Relaxed structures: AlSCl

One point defect at a time was put into a sheet of AlSCl: Al vacancy; S vacancy; Cl-on-S antisite. The perfect cell has 36 atoms. Its lattice was held, and the atoms relaxed.

A sheet of AlSCl, relaxed in r2SCAN (VASP):
36
Lattice="-10.8723 6.2771 0 0 -12.5543 0 0 0 16.0706" pbc="T T F"
S 0 -10.462 6.511
S -5.436 -7.323 6.511
S -1.812 -7.323 6.511
S -7.248 -4.185 6.511
S -3.624 -4.185 6.511
S 0 -4.185 6.511
S -9.06 -1.046 6.511
S -5.436 -1.046 6.511
S -1.812 -1.046 6.511
S -7.248 2.092 6.511
S -3.624 2.092 6.511
S -9.06 5.231 6.511
Al -1.812 -9.416 7.486
Al -7.248 -6.277 7.486
Al -3.624 -6.277 7.486
Al 0 -6.277 7.486
Al -9.06 -3.139 7.486
Al -5.436 -3.139 7.486
Al -1.812 -3.139 7.486
Al -7.248 0 7.486
Al -3.624 0 7.486
Al 0 0 7.486
Al -9.06 3.139 7.486
Al -5.436 3.139 7.486
Cl -1.812 -9.416 9.549
Cl -7.248 -6.277 9.549
Cl -3.624 -6.277 9.549
Cl 0 -6.277 9.549
Cl -9.06 -3.139 9.549
Cl -5.436 -3.139 9.549
Cl -1.812 -3.139 9.549
Cl -7.248 0 9.549
Cl -3.624 0 9.549
Cl 0 0 9.549
Cl -9.06 3.139 9.549
Cl -5.436 3.139 9.549

A sheet of AlSCl, relaxed in PBEsol (GPAW):
36
Lattice="-10.8178 6.2457 0 0 -12.4914 0 0 0 16.0706" pbc="T T F"
S 0 -10.409 6.485
S -5.409 -7.287 6.485
S -1.803 -7.287 6.485
S -7.212 -4.164 6.485
S -3.606 -4.164 6.485
S 0 -4.164 6.485
S -9.015 -1.041 6.485
S -5.409 -1.041 6.485
S -1.803 -1.041 6.485
S -7.212 2.082 6.485
S -3.606 2.082 6.485
S -9.015 5.205 6.485
Al -1.803 -9.369 7.493
Al -7.212 -6.246 7.493
Al -3.606 -6.246 7.493
Al 0 -6.246 7.493
Al -9.015 -3.123 7.493
Al -5.409 -3.123 7.493
Al -1.803 -3.123 7.493
Al -7.212 0 7.493
Al -3.606 0 7.493
Al 0 0 7.493
Al -9.015 3.123 7.493
Al -5.409 3.123 7.493
Cl -1.803 -9.369 9.568
Cl -7.212 -6.246 9.568
Cl -3.606 -6.246 9.568
Cl 0 -6.246 9.568
Cl -9.015 -3.123 9.568
Cl -5.409 -3.123 9.568
Cl -1.803 -3.123 9.568
Cl -7.212 0 9.568
Cl -3.606 0 9.568
Cl 0 0 9.568
Cl -9.015 3.123 9.568
Cl -5.409 3.123 9.568

A neutral Al vacancy in a sheet of AlSCl, 36-atom cell, spin-polarized, relaxed in r2SCAN (VASP):
35
Lattice="-10.8723 6.2771 0 0 -12.5543 0 0 0 16.0706" pbc="T T F"
S 0 -10.328 6.432
S -1.928 -1.113 6.432
S -8.944 5.164 6.432
S -5.417 -7.327 6.584
S -1.819 -7.305 6.584
S -7.249 -4.185 6.563
S -3.636 -4.2 6.584
S 0 -4.183 6.563
S -9.053 -1.028 6.584
S -5.455 -1.049 6.584
S -7.236 2.077 6.584
S -3.623 2.092 6.563
Al -1.799 -9.416 7.519
Al -7.256 -6.288 7.519
Al 0 -6.266 7.55
Al -9.074 -3.139 7.519
Al -5.445 -3.144 7.55
Al -1.818 -3.126 7.519
Al -3.617 -0.011 7.519
Al -5.427 3.133 7.55
Al -9.054 3.151 7.519
Al -3.624 -6.277 7.574
Al -7.248 0 7.574
Cl 0 0 8.053
Cl -1.755 -9.493 9.583
Cl -7.344 -6.287 9.583
Cl -3.624 -6.277 9.639
Cl 0 -6.263 9.614
Cl -9.117 -3.216 9.583
Cl -5.448 -3.146 9.614
Cl -1.773 -3.05 9.583
Cl -7.248 0 9.639
Cl -3.528 -0.01 9.583
Cl -5.424 3.132 9.614
Cl -9.099 3.227 9.583

A neutral Al vacancy in a sheet of AlSCl, 36-atom cell, spin-polarized, relaxed in PBEsol (GPAW):
35
Lattice="-10.8178 6.2457 0 0 -12.4914 0 0 0 16.0706" pbc="T T F"
S 0 -10.305 6.429
S -1.893 -1.093 6.429
S -8.925 5.153 6.429
S -7.211 -4.163 6.54
S 0 -4.165 6.54
S -3.607 2.082 6.54
S -5.395 -7.291 6.557
S -1.806 -7.272 6.557
S -3.617 -4.174 6.557
S -9.011 -1.026 6.557
S -5.423 -1.045 6.557
S -7.201 2.072 6.557
Al -1.785 -9.374 7.524
Al -7.226 -6.258 7.524
Al -9.032 -3.129 7.524
Al -1.807 -3.105 7.524
Al -3.592 -0.012 7.524
Al -9.011 3.141 7.524
Al -3.606 -6.246 7.573
Al 0 -6.236 7.56
Al -5.417 -3.128 7.56
Al -7.212 0 7.573
Al -5.401 3.118 7.56
Cl 0 0 8.033
Cl -1.745 -9.452 9.601
Cl -7.313 -6.254 9.601
Cl -3.606 -6.246 9.649
Cl 0 -6.233 9.637
Cl -9.073 -3.207 9.601
Cl -5.42 -3.129 9.637
Cl -1.76 -3.031 9.601
Cl -7.212 0 9.649
Cl -3.504 -0.008 9.601
Cl -5.398 3.116 9.637
Cl -9.058 3.215 9.601

A neutral S vacancy in a sheet of AlSCl, 36-atom cell, relaxed in r2SCAN (VASP):
35
Lattice="-10.8723 6.2771 0 0 -12.5543 0 0 0 16.0706" pbc="T T F"
S -3.53 -10.462 6.525
S -1.765 -7.405 6.525
S -5.428 -7.328 6.495
S -9.107 -7.242 6.525
S -7.342 -4.185 6.525
S -3.624 -4.185 6.515
S 0 -4.175 6.495
S -9.107 -1.128 6.525
S -5.444 -1.051 6.495
S -1.765 -0.965 6.525
S -7.248 2.092 6.515
Al 0 -12.344 7.533
Al -1.63 -9.521 7.533
Al -5.394 -9.425 7.467
Al -7.249 -6.277 7.475
Al -3.595 -6.309 7.467
Al 0 -6.278 7.475
Al -9.242 -3.244 7.533
Al -5.479 -3.148 7.467
Al -1.799 -3.097 7.467
Al -7.278 -0.032 7.467
Al -3.623 0 7.475
Al -9.073 3.18 7.467
Cl -7.219 -6.294 9.539
Cl -3.595 -6.292 9.53
Cl 0 -6.243 9.539
Cl -5.463 -3.156 9.53
Cl -1.814 -3.106 9.53
Cl -7.277 -0.015 9.53
Cl -3.654 -0.017 9.539
Cl -5.409 3.121 9.53
Cl -9.058 3.171 9.53
Cl 0 -12.515 9.594
Cl -1.778 -9.435 9.594
Cl -9.094 -3.158 9.594

A neutral S vacancy in a sheet of AlSCl, 36-atom cell, relaxed in PBEsol (GPAW):
35
Lattice="-10.8178 6.2457 0 0 -12.4914 0 0 0 16.0706" pbc="T T F"
S -3.5 -10.408 6.503
S -1.751 -7.379 6.503
S -5.402 -7.29 6.467
S -9.069 -7.196 6.503
S -7.318 -4.163 6.503
S -3.606 -4.164 6.486
S 0 -4.156 6.467
S -9.067 -1.133 6.503
S -5.416 -1.045 6.467
S -1.749 -0.95 6.503
S -7.212 2.082 6.486
Al 0 -12.259 7.544
Al -1.602 -9.485 7.544
Al -5.362 -9.379 7.468
Al -3.573 -6.281 7.468
Al -7.212 -6.246 7.485
Al 0 -6.246 7.485
Al -9.216 -3.239 7.544
Al -5.456 -3.134 7.468
Al -1.789 -3.077 7.468
Al -7.245 -0.035 7.468
Al -3.606 0 7.485
Al -9.029 3.169 7.468
Cl -3.576 -6.26 9.543
Cl -5.437 -3.142 9.543
Cl -1.805 -3.089 9.543
Cl -7.242 -0.015 9.543
Cl -5.381 3.104 9.543
Cl -9.012 3.157 9.543
Cl 0 -12.454 9.615
Cl -1.77 -9.387 9.615
Cl -7.179 -6.265 9.56
Cl 0 -6.208 9.56
Cl -9.047 -3.142 9.615
Cl -3.639 -0.019 9.56

A neutral Cl-on-S antisite in a sheet of AlSCl, 36-atom cell, spin-polarized, relaxed in r2SCAN (VASP):
36
Lattice="-10.8723 6.2771 0 0 -12.5543 0 0 0 16.0706" pbc="T T F"
S -3.624 -4.185 6.443
S -7.248 2.092 6.443
S -3.607 -10.457 6.522
S -9.074 -7.311 6.522
S -5.455 -7.312 6.468
S -1.808 -7.341 6.522
S -7.266 -4.179 6.522
S 0 -4.207 6.468
S -9.064 -1.064 6.522
S -5.417 -1.035 6.468
S -1.799 -1.034 6.522
Cl 0 -10.462 6.764
Al -3.647 -6.261 7.424
Al -1.815 -3.167 7.424
Al -5.41 -3.127 7.424
Al -7.225 0.016 7.424
Al -9.058 3.11 7.424
Al -5.462 3.15 7.424
Al -7.239 -6.282 7.481
Al 0 -6.266 7.481
Al -3.633 -0.005 7.481
Al -1.998 -9.308 7.616
Al -8.874 -3.031 7.616
Al 0 -0.215 7.616
Cl -5.438 -9.41 9.492
Cl -7.254 -6.273 9.546
Cl -3.63 -6.279 9.492
Cl 0 -6.284 9.546
Cl -5.434 -3.133 9.492
Cl -1.808 -3.143 9.492
Cl -7.242 -0.001 9.492
Cl -3.618 0.004 9.546
Cl -9.065 3.134 9.492
Cl 0 -12.523 9.651
Cl -1.785 -9.432 9.651
Cl -9.088 -3.154 9.651

A neutral Cl-on-S antisite in a sheet of AlSCl, 36-atom cell, spin-polarized, relaxed in PBEsol (GPAW):
36
Lattice="-10.8178 6.2457 0 0 -12.4914 0 0 0 16.0706" pbc="T T F"
S -5.429 -7.275 6.436
S -3.606 -4.164 6.409
S 0 -4.187 6.436
S -5.389 -1.029 6.436
S -7.212 2.082 6.409
S -3.584 -10.407 6.497
S -9.028 -7.269 6.497
S -1.794 -7.307 6.497
S -7.234 -4.161 6.497
S -9.024 -1.061 6.497
S -1.79 -1.023 6.497
Cl 0 -10.409 6.774
Al -3.628 -6.23 7.423
Al -5.384 -3.112 7.423
Al -1.806 -3.15 7.423
Al -7.19 0.016 7.423
Al -9.012 3.096 7.423
Al -5.434 3.134 7.423
Al -7.2 -6.253 7.491
Al 0 -6.232 7.491
Al -3.618 -0.007 7.491
Al -1.994 -9.258 7.635
Al -8.824 -3.012 7.635
Al 0 -0.221 7.635
Cl -5.407 -9.364 9.503
Cl -3.609 -6.25 9.503
Cl -5.411 -3.118 9.503
Cl -1.798 -3.123 9.503
Cl -7.209 -0.004 9.503
Cl -9.02 3.122 9.503
Cl 0 -6.251 9.567
Cl -7.216 -6.243 9.567
Cl -3.602 0.003 9.567
Cl 0 -12.459 9.683
Cl -1.775 -9.385 9.683
Cl -9.043 -3.139 9.683
